Relaxed structures: Ni

In pure Ni, every Ni atom was replaced by Pd or Pt. Each began in the structure of Ni, and the atoms and the lattice relaxed within its symmetry.

Ni (Im-3m), spin-polarized, unstable to distortion according to a learned potential, relaxed in PBEsol (Quantum ESPRESSO):
{"group": "Im-3m", "cell": {"a": 2.755}, "sites": [["Ni", "2a", 0, 0, 0]]}

Ni (Im-3m), spin-polarized, unstable to distortion according to a learned potential, relaxed in LDA (VASP):
{"group": "Im-3m", "cell": {"a": 2.723}, "sites": [["Ni", "2a", 0, 0, 0]]}

Ni (Im-3m), spin-polarized, unstable to distortion according to a learned potential, relaxed in BEEF-vdW (VASP):
{"group": "Im-3m", "cell": {"a": 2.813}, "sites": [["Ni", "2a", 0, 0, 0]]}

Pd (Im-3m), unstable to distortion according to a learned potential, relaxed in PBEsol (Quantum ESPRESSO):
{"group": "Im-3m", "cell": {"a": 3.087}, "sites": [["Pd", "2a", 0, 0, 0]]}

Pd (Im-3m), unstable to distortion according to a learned potential, relaxed in LDA (VASP):
{"group": "Im-3m", "cell": {"a": 3.058}, "sites": [["Pd", "2a", 0, 0, 0]]}

Pd (Im-3m), unstable to distortion according to a learned potential, relaxed in BEEF-vdW (VASP):
{"group": "Im-3m", "cell": {"a": 3.167}, "sites": [["Pd", "2a", 0, 0, 0]]}

Pt (Im-3m), unstable to distortion according to a learned potential, relaxed in PBEsol (Quantum ESPRESSO):
{"group": "Im-3m", "cell": {"a": 3.118}, "sites": [["Pt", "2a", 0, 0, 0]]}

Pt (Im-3m), unstable to distortion according to a learned potential, relaxed in LDA (VASP):
{"group": "Im-3m", "cell": {"a": 3.109}, "sites": [["Pt", "2a", 0, 0, 0]]}

Pt (Im-3m), unstable to distortion according to a learned potential, relaxed in BEEF-vdW (VASP):
{"group": "Im-3m", "cell": {"a": 3.184}, "sites": [["Pt", "2a", 0, 0, 0]]}
